Relaxed structures: MgCu2SiS4

In MgCu2SiS4, one Si atom in 4 was replaced by Mo, Pd or Pb. All runs used one cell of 32 atoms, in which the atoms and the lattice relaxed.

Mo substituting for Si in MgCu2SiS4 (Pmn21), 1 in 4, spin-polarized, relaxed in HSE06:
32
Lattice="0 -6.4962 -6.2254 0 6.4985 -6.2278 7.6188 0.0012 -6.2266" pbc="T T T"
Cu 5.665 1.136 -15.539
S 5.551 -1.089 -14.771
Cu 5.734 -1.129 -12.453
Cu 1.939 -1.172 -12.441
Mg 3.836 2.244 -12.389
S 5.893 1.09 -11.692
S 5.751 -5.501 -11.607
S 1.867 0.996 -11.608
S 3.839 -2.02 -11.423
Cu 5.69 1.156 -9.385
Mg 0 -2.237 -9.333
Si 3.809 -2.097 -9.283
Cu 1.954 1.135 -9.312
Si 3.81 4.4 -9.284
S 3.797 -4.132 -8.628
S 3.822 2.365 -8.63
S 2.068 -1.09 -8.544
S 5.52 -1.053 -8.535
S 2.099 5.445 -8.536
S 0 2.011 -8.352
Cu 5.68 -1.173 -6.214
Cu 1.885 -1.13 -6.226
Si 0 2.108 -6.211
Mg 3.782 2.243 -6.162
Mo 0 -4.413 -6.15
S 0 4.154 -5.582
S 0 -2.225 -5.466
S 1.726 1.089 -5.466
S 3.779 -2.021 -5.196
Cu 1.929 1.155 -3.158
Mg 0 -2.196 -3.001
S 0 2 -2.222

Mo substituting for Si in MgCu2SiS4 (Pmn21), 1 in 4, spin-polarized, relaxed in PBEsol:
32
Lattice="0 -6.3718 -6.1543 0 6.3796 -6.1625 7.5501 0.0039 -6.1584" pbc="T T T"
Cu 5.614 1.12 -15.372
S 5.51 -1.03 -14.574
Cu 1.923 -1.148 -12.301
Cu 5.681 -1.104 -12.317
Mg 3.773 2.188 -12.258
S 5.824 1.047 -11.537
S 5.724 -5.429 -11.443
S 1.826 0.947 -11.447
S 3.808 -1.937 -11.329
Cu 5.646 1.148 -9.289
Mg 0 -2.196 -9.229
Si 3.778 -2.045 -9.179
Cu 1.936 1.116 -9.214
Si 3.773 4.331 -9.183
S 3.762 -4.103 -8.56
S 3.788 2.273 -8.564
S 2.04 -1.034 -8.416
S 5.48 -0.986 -8.407
S 2.07 5.389 -8.411
S 0 1.93 -8.297
Cu 1.869 -1.108 -6.158
Mo 0 -4.313 -6.081
Cu 5.627 -1.152 -6.143
Si 0 2.064 -6.148
Mg 3.777 2.184 -6.1
S 0 4.129 -5.548
S 0 -2.123 -5.433
S 1.726 1.043 -5.379
S 3.742 -1.941 -5.171
Cu 1.904 1.144 -3.131
Mg 0 -2.143 -2.976
S 0 1.91 -2.213

Mo substituting for Si in MgCu2SiS4 (Pmn21), 1 in 4, spin-polarized, relaxed in r2SCAN:
32
Lattice="0 -6.4339 -6.1957 0 6.441 -6.203 7.5857 0.0035 -6.1993" pbc="T T T"
Cu 5.638 1.125 -15.477
S 5.53 -1.059 -14.683
Cu 1.935 -1.148 -12.381
Cu 5.713 -1.112 -12.396
Mg 3.804 2.212 -12.34
S 5.858 1.073 -11.627
S 5.73 -5.468 -11.53
S 1.856 0.969 -11.533
S 3.825 -1.982 -11.387
Mg 0 -2.204 -9.295
Cu 1.947 1.121 -9.278
Cu 5.676 1.148 -9.349
Si 3.794 -2.072 -9.241
Si 3.792 4.366 -9.245
S 3.779 -4.119 -8.602
S 3.806 2.318 -8.606
S 2.056 -1.062 -8.484
S 5.501 -1.021 -8.476
S 2.085 5.416 -8.48
S 0 1.973 -8.334
Cu 5.65 -1.151 -6.182
Cu 1.873 -1.116 -6.196
Si 0 2.088 -6.188
Mo 0 -4.361 -6.127
Mg 3.782 2.208 -6.141
S 0 4.146 -5.574
S 0 -2.16 -5.452
S 1.727 1.069 -5.427
S 3.761 -1.986 -5.188
Cu 1.91 1.145 -3.15
Mg 0 -2.165 -2.995
S 0 1.963 -2.239

Mo substituting for Si in MgCu2SiS4 (Pmn21), 1 in 4, spin-polarized, relaxed in r2SCAN+rVV10:
32
Lattice="0 -6.405 -6.1773 0 6.4131 -6.1858 7.5602 0.0041 -6.1816" pbc="T T T"
Cu 5.619 1.123 -15.434
S 5.514 -1.049 -14.64
Cu 5.692 -1.107 -12.364
Cu 1.929 -1.15 -12.349
Mg 3.787 2.2 -12.306
S 5.835 1.066 -11.592
S 5.711 -5.449 -11.494
S 1.849 0.96 -11.499
S 3.814 -1.971 -11.357
Mg 0 -2.19 -9.268
Cu 1.941 1.119 -9.253
Cu 5.654 1.147 -9.325
Si 3.782 -2.061 -9.214
Si 3.778 4.348 -9.219
S 3.767 -4.105 -8.575
S 3.793 2.304 -8.58
S 2.046 -1.053 -8.458
S 2.076 5.399 -8.454
S 5.485 -1.01 -8.449
S 0 1.962 -8.314
Cu 5.632 -1.154 -6.167
Cu 1.869 -1.111 -6.183
Si 0 2.078 -6.17
Mo 0 -4.337 -6.106
Mg 3.773 2.196 -6.124
S 0 4.133 -5.557
S 0 -2.14 -5.431
S 1.725 1.062 -5.41
S 3.747 -1.975 -5.175
Cu 1.906 1.143 -3.144
Mg 0 -2.152 -2.982
S 0 1.953 -2.233

Pd substituting for Si in MgCu2SiS4 (Pmn21), 1 in 4, relaxed in HSE06:
32
Lattice="0 -6.4941 -6.3396 0 6.321 -6.1608 7.5769 -0.0866 -6.2502" pbc="T T T"
Cu 5.693 0.905 -15.682
S 5.599 -1.351 -14.86
Cu 5.853 -1.408 -12.537
Cu 1.942 -1.175 -12.425
Mg 3.748 2.056 -12.417
S 5.885 -5.466 -11.77
S 5.825 0.858 -11.765
S 1.692 0.942 -11.68
S 3.8 -2.109 -11.482
Mg 0 -2.531 -9.464
Cu 5.653 0.972 -9.477
Cu 1.884 0.991 -9.432
Si 3.755 -2.233 -9.339
Si 3.822 4.174 -9.25
S 3.791 -4.273 -8.739
S 1.978 -1.265 -8.61
S 3.786 2.135 -8.649
S 5.388 -1.157 -8.51
S 0 1.841 -8.351
S 2.189 5.251 -8.421
Pd 0 -4.035 -6.415
Cu 1.724 -1.322 -6.287
Cu 5.635 -1.089 -6.175
Si 0 1.948 -6.224
Mg 3.829 2.143 -6.166
S 0 4.001 -5.608
S 1.752 0.945 -5.515
S 3.777 -2.023 -5.232
S 0 -2.181 -5.138
Cu 1.924 1.058 -3.227
Mg 0 -2.098 -2.726
S 0 1.706 -2.258

Pd substituting for Si in MgCu2SiS4 (Pmn21), 1 in 4, relaxed in PBEsol:
32
Lattice="0 -6.3909 -6.2575 0 6.223 -6.0836 7.5199 -0.0839 -6.1706" pbc="T T T"
Cu 5.634 0.881 -15.47
S 5.559 -1.285 -14.636
Cu 5.785 -1.389 -12.368
Cu 1.917 -1.178 -12.274
Mg 3.683 2.003 -12.26
S 5.848 -5.422 -11.588
S 5.763 0.819 -11.598
S 1.672 0.885 -11.501
S 3.777 -2.041 -11.375
Cu 5.621 0.968 -9.361
Mg 0 -2.46 -9.335
Cu 1.886 0.964 -9.299
Si 3.727 -2.189 -9.223
Si 3.793 4.118 -9.136
S 3.758 -4.251 -8.657
S 3.762 2.056 -8.57
S 1.961 -1.201 -8.465
S 5.351 -1.095 -8.379
S 0 1.764 -8.291
S 2.169 5.212 -8.292
Pd 0 -3.959 -6.326
Cu 1.735 -1.305 -6.197
Si 0 1.906 -6.153
Cu 5.603 -1.094 -6.104
Mg 3.837 2.087 -6.09
S 0 3.984 -5.568
S 1.757 0.903 -5.427
S 3.743 -1.957 -5.204
S 0 -2.08 -5.082
Cu 1.899 1.052 -3.191
Mg 0 -2.052 -2.672
S 0 1.675 -2.25

Pd substituting for Si in MgCu2SiS4 (Pmn21), 1 in 4, relaxed in r2SCAN:
32
Lattice="0 -6.456 -6.3028 0 6.2949 -6.1363 7.5548 -0.0805 -6.2195" pbc="T T T"
Cu 5.662 0.904 -15.601
S 5.574 -1.306 -14.762
Cu 5.815 -1.375 -12.462
Cu 1.941 -1.167 -12.361
Mg 3.716 2.035 -12.36
S 5.845 -5.466 -11.68
S 5.797 0.863 -11.698
S 1.71 0.91 -11.597
S 3.793 -2.086 -11.442
Mg 0 -2.472 -9.405
Cu 1.893 0.984 -9.382
Cu 5.652 0.969 -9.431
Si 3.747 -2.21 -9.293
Si 3.808 4.165 -9.209
S 3.773 -4.263 -8.705
S 3.782 2.113 -8.622
S 1.98 -1.226 -8.542
S 5.382 -1.132 -8.455
S 2.173 5.244 -8.372
S 0 1.813 -8.333
Pd 0 -4.022 -6.378
Cu 1.739 -1.294 -6.243
Si 0 1.945 -6.197
Cu 5.613 -1.086 -6.141
Mg 3.839 2.116 -6.14
S 0 4.012 -5.595
S 1.758 0.944 -5.478
S 3.761 -2.006 -5.223
S 0 -2.113 -5.142
Cu 1.903 1.049 -3.211
Mg 0 -2.088 -2.743
S 0 1.718 -2.286

Pd substituting for Si in MgCu2SiS4 (Pmn21), 1 in 4, relaxed in r2SCAN+rVV10:
32
Lattice="0 -6.4219 -6.2824 0 6.2568 -6.1114 7.5304 -0.0826 -6.1969" pbc="T T T"
Cu 5.645 0.893 -15.546
S 5.566 -1.305 -14.71
Cu 5.811 -1.392 -12.427
Cu 1.932 -1.166 -12.319
Mg 3.702 2.017 -12.313
S 5.775 0.843 -11.657
S 5.836 -5.435 -11.643
S 1.695 0.905 -11.558
S 3.783 -2.074 -11.406
Mg 0 -2.468 -9.381
Cu 5.63 0.967 -9.403
Si 3.733 -2.203 -9.261
Cu 1.886 0.975 -9.349
Si 3.798 4.136 -9.175
S 3.763 -4.252 -8.674
S 3.768 2.088 -8.589
S 1.965 -1.222 -8.513
S 5.356 -1.119 -8.421
S 0 1.796 -8.309
S 2.175 5.22 -8.335
Pd 0 -3.971 -6.355
Cu 1.719 -1.309 -6.23
Si 0 1.923 -6.178
Cu 5.599 -1.083 -6.122
Mg 3.829 2.099 -6.116
S 0 3.99 -5.582
S 1.756 0.925 -5.46
S 3.747 -1.991 -5.209
S 0 -2.093 -5.087
Cu 1.9 1.05 -3.206
Mg 0 -2.062 -2.688
S 0 1.701 -2.27

Pb substituting for Si in MgCu2SiS4 (Pmn21), 1 in 4, relaxed in HSE06:
32
Lattice="0 -6.563 -6.269 0 6.5432 -6.2485 7.6504 -0.0099 -6.2588" pbc="T T T"
Cu 5.681 1.089 -15.575
S 5.578 -1.154 -14.836
Cu 1.979 -1.237 -12.511
Cu 5.733 -1.117 -12.508
Mg 3.864 2.251 -12.448
S 5.914 1.104 -11.772
S 5.657 -5.648 -11.624
S 1.994 0.905 -11.613
S 3.872 -2.079 -11.468
Mg 0 -2.237 -9.454
Cu 5.679 1.13 -9.456
Si 3.82 -2.146 -9.325
Cu 1.969 1.098 -9.317
Si 3.83 4.407 -9.315
S 3.809 -4.182 -8.664
S 3.841 2.371 -8.654
S 2.072 -1.144 -8.577
S 5.519 -1.079 -8.575
S 2.132 5.474 -8.565
S 0 2.013 -8.405
Cu 5.672 -1.227 -6.252
Si 0 2.118 -6.259
Pb 0 -4.416 -6.217
Cu 1.918 -1.107 -6.249
Mg 3.787 2.261 -6.189
S 0 4.18 -5.66
S 1.736 1.114 -5.513
S 0 -2.065 -5.411
S 3.778 -2.069 -5.209
Cu 1.972 1.14 -3.197
Mg 0 -2.199 -2.958
S 0 2.019 -2.433

Pb substituting for Si in MgCu2SiS4 (Pmn21), 1 in 4, relaxed in PBEsol:
32
Lattice="0 -6.457 -6.2059 0 6.4351 -6.183 7.5861 -0.011 -6.1944" pbc="T T T"
Cu 5.64 1.054 -15.414
S 5.539 -1.111 -14.639
Cu 1.964 -1.229 -12.38
Cu 5.689 -1.098 -12.373
Mg 3.806 2.2 -12.331
S 5.841 1.06 -11.627
S 5.599 -5.614 -11.462
S 1.987 0.832 -11.45
S 3.847 -2.01 -11.384
Mg 0 -2.179 -9.375
Cu 5.633 1.116 -9.369
Si 3.791 -2.107 -9.229
Cu 1.946 1.065 -9.22
Si 3.795 4.339 -9.218
S 3.782 -4.17 -8.609
S 3.804 2.276 -8.598
S 5.476 -1.017 -8.456
S 2.047 -1.1 -8.445
S 0 1.925 -8.352
S 2.11 5.429 -8.444
Pb 0 -4.328 -6.157
Cu 5.622 -1.218 -6.186
Cu 1.897 -1.087 -6.178
Si 0 2.07 -6.195
Mg 3.78 2.211 -6.137
S 0 4.156 -5.642
S 1.745 1.071 -5.433
S 0 -1.942 -5.347
S 3.739 -1.999 -5.189
Cu 1.953 1.127 -3.175
Mg 0 -2.154 -2.905
S 0 1.952 -2.471

Pb substituting for Si in MgCu2SiS4 (Pmn21), 1 in 4, relaxed in r2SCAN:
32
Lattice="0 -6.5156 -6.2476 0 6.4956 -6.2267 7.6183 -0.01 -6.2372" pbc="T T T"
Cu 5.66 1.06 -15.526
S 5.561 -1.138 -14.757
Cu 1.982 -1.223 -12.461
Cu 5.718 -1.098 -12.457
Mg 3.828 2.222 -12.413
S 5.874 1.092 -11.725
S 5.617 -5.644 -11.55
S 2.001 0.862 -11.54
S 3.865 -2.055 -11.442
Mg 0 -2.212 -9.433
Cu 5.662 1.123 -9.441
Si 3.806 -2.131 -9.292
Cu 1.959 1.07 -9.288
Si 3.812 4.374 -9.281
S 3.793 -4.182 -8.649
S 3.825 2.323 -8.639
S 2.058 -1.128 -8.519
S 5.494 -1.049 -8.524
S 2.124 5.456 -8.514
S 0 1.976 -8.394
Pb 0 -4.371 -6.2
Cu 5.637 -1.213 -6.224
Cu 1.901 -1.088 -6.22
Si 0 2.103 -6.242
Mg 3.79 2.232 -6.176
S 0 4.177 -5.662
S 1.744 1.102 -5.488
S 0 -1.981 -5.38
S 3.753 -2.045 -5.205
Cu 1.956 1.133 -3.204
Mg 0 -2.168 -2.938
S 0 1.979 -2.477

Pb substituting for Si in MgCu2SiS4 (Pmn21), 1 in 4, relaxed in r2SCAN+rVV10:
32
Lattice="0 -6.4846 -6.2296 0 6.4631 -6.2072 7.5904 -0.0107 -6.2184" pbc="T T T"
Cu 5.641 1.053 -15.477
S 5.544 -1.132 -14.709
Cu 1.97 -1.224 -12.429
Cu 5.693 -1.096 -12.422
Mg 3.812 2.21 -12.377
S 5.849 1.081 -11.687
S 5.598 -5.62 -11.515
S 1.992 0.854 -11.504
S 3.85 -2.042 -11.411
Mg 0 -2.196 -9.408
Cu 5.636 1.117 -9.413
Si 3.792 -2.121 -9.264
Cu 1.95 1.064 -9.259
Si 3.798 4.352 -9.253
S 3.781 -4.169 -8.623
S 3.81 2.305 -8.612
S 2.047 -1.121 -8.49
S 5.476 -1.039 -8.497
S 2.114 5.435 -8.486
S 0 1.961 -8.372
Pb 0 -4.348 -6.183
Cu 5.62 -1.213 -6.21
Cu 1.897 -1.085 -6.204
Si 0 2.089 -6.223
Mg 3.779 2.22 -6.159
S 0 4.161 -5.645
S 1.742 1.092 -5.468
S 0 -1.968 -5.359
S 3.74 -2.031 -5.192
Cu 1.954 1.127 -3.195
Mg 0 -2.156 -2.924
S 0 1.97 -2.47
